Relaxed structures: TaCuGaAl

One point defect at a time was put into TaCuGaAl: Ga-on-Cu antisite; Ta vacancy; Cu-on-Ta antisite. The perfect cell has 32 atoms. Its lattice was held, and the atoms relaxed.

TaCuGaAl (Pmmm), relaxed in PBEsol:
{"group": "Pmmm", "cell": {"a": 3.775, "b": 3.869, "c": 3.951}, "sites": [["Al", "1d", 0.5, 0, 0.5], ["Cu", "1g", 0, 0.5, 0.5], ["Ga", "1f", 0.5, 0.5, 0], ["Ta", "1a", 0, 0, 0]]}

A neutral Ga-on-Cu antisite in TaCuGaAl (Pmmm), 32-atom cell, relaxed in r2SCAN:
{"group": "Fmmm", "cell": {"a": 7.918, "b": 15.155, "c": 15.549}, "sites": [["Al", "16m", 0, 0.1242, 0.1262], ["Al", "16m", 0, 0.1286, 0.3706], ["Cu", "4a", 0, 0, 0], ["Cu", "8c", 0, 0.25, 0.25], ["Cu", "8h", 0, 0.2479, 0.5], ["Cu", "8i", 0, 0, 0.2478], ["Ga", "4b", 0, 0, 0.5], ["Ga", "16k", 0.25, 0.1239, 0.25], ["Ga", "16o", 0.2417, 0.1288, 0], ["Ta", "16j", 0.25, 0.25, 0.1258], ["Ta", "16n", 0.2447, 0, 0.3774]]}

A neutral Ga-on-Cu antisite in TaCuGaAl (Pmmm), 32-atom cell, relaxed in PBEsol:
{"group": "Fmmm", "cell": {"a": 7.903, "b": 15.101, "c": 15.476}, "sites": [["Al", "16m", 0, 0.1242, 0.1262], ["Al", "16m", 0, 0.1286, 0.3707], ["Cu", "4a", 0, 0, 0], ["Cu", "8c", 0, 0.25, 0.25], ["Cu", "8h", 0, 0.2478, 0.5], ["Cu", "8i", 0, 0, 0.2477], ["Ga", "4b", 0, 0, 0.5], ["Ga", "16k", 0.25, 0.1238, 0.25], ["Ga", "16o", 0.2416, 0.1288, 0], ["Ta", "16j", 0.25, 0.25, 0.126], ["Ta", "16n", 0.2445, 0, 0.3774]]}

A neutral Ta vacancy in TaCuGaAl (Pmmm), 32-atom cell, relaxed in r2SCAN:
{"group": "Fmmm", "cell": {"a": 7.918, "b": 15.155, "c": 15.549}, "sites": [["Al", "16k", 0.25, 0.1253, 0.25], ["Al", "16o", 0.2421, 0.1189, 0], ["Cu", "16j", 0.25, 0.25, 0.124], ["Cu", "16n", 0.2454, 0, 0.125], ["Ga", "16m", 0, 0.12, 0.1228], ["Ga", "16m", 0, 0.1257, 0.376], ["Ta", "4b", 0, 0, 0.5], ["Ta", "8c", 0, 0.25, 0.25], ["Ta", "8h", 0, 0.247, 0], ["Ta", "8i", 0, 0, 0.2506]]}

A neutral Ta vacancy in TaCuGaAl (Pmmm), 32-atom cell, relaxed in PBEsol:
{"group": "Fmmm", "cell": {"a": 7.903, "b": 15.101, "c": 15.476}, "sites": [["Al", "16k", 0.25, 0.1254, 0.25], ["Al", "16o", 0.2418, 0.1187, 0], ["Cu", "16j", 0.25, 0.25, 0.1239], ["Cu", "16n", 0.2455, 0, 0.1251], ["Ga", "16m", 0, 0.1197, 0.1227], ["Ga", "16m", 0, 0.1257, 0.3761], ["Ta", "4b", 0, 0, 0.5], ["Ta", "8c", 0, 0.25, 0.25], ["Ta", "8h", 0, 0.2471, 0], ["Ta", "8i", 0, 0, 0.2507]]}

A neutral Cu-on-Ta antisite in TaCuGaAl (Pmmm), 32-atom cell, relaxed in r2SCAN:
{"group": "Fmmm", "cell": {"a": 7.918, "b": 15.155, "c": 15.549}, "sites": [["Al", "16k", 0.25, 0.1248, 0.25], ["Al", "16o", 0.2458, 0.1228, 0], ["Cu", "4a", 0, 0, 0], ["Cu", "16j", 0.25, 0.25, 0.1243], ["Cu", "16n", 0.2406, 0, 0.1221], ["Ga", "16m", 0, 0.1231, 0.1243], ["Ga", "16m", 0, 0.1253, 0.3759], ["Ta", "4b", 0, 0, 0.5], ["Ta", "8c", 0, 0.25, 0.25], ["Ta", "8h", 0, 0.2487, 0], ["Ta", "8i", 0, 0, 0.2523]]}

A neutral Cu-on-Ta antisite in TaCuGaAl (Pmmm), 32-atom cell, relaxed in PBEsol:
{"group": "Fmmm", "cell": {"a": 7.903, "b": 15.101, "c": 15.476}, "sites": [["Al", "16k", 0.25, 0.1248, 0.25], ["Al", "16o", 0.2456, 0.1227, 0], ["Cu", "4a", 0, 0, 0], ["Cu", "16j", 0.25, 0.25, 0.1242], ["Cu", "16n", 0.2402, 0, 0.1222], ["Ga", "16m", 0, 0.1229, 0.1242], ["Ga", "16m", 0, 0.1254, 0.376], ["Ta", "4b", 0, 0, 0.5], ["Ta", "8c", 0, 0.25, 0.25], ["Ta", "8h", 0, 0.2488, 0], ["Ta", "8i", 0, 0, 0.2526]]}
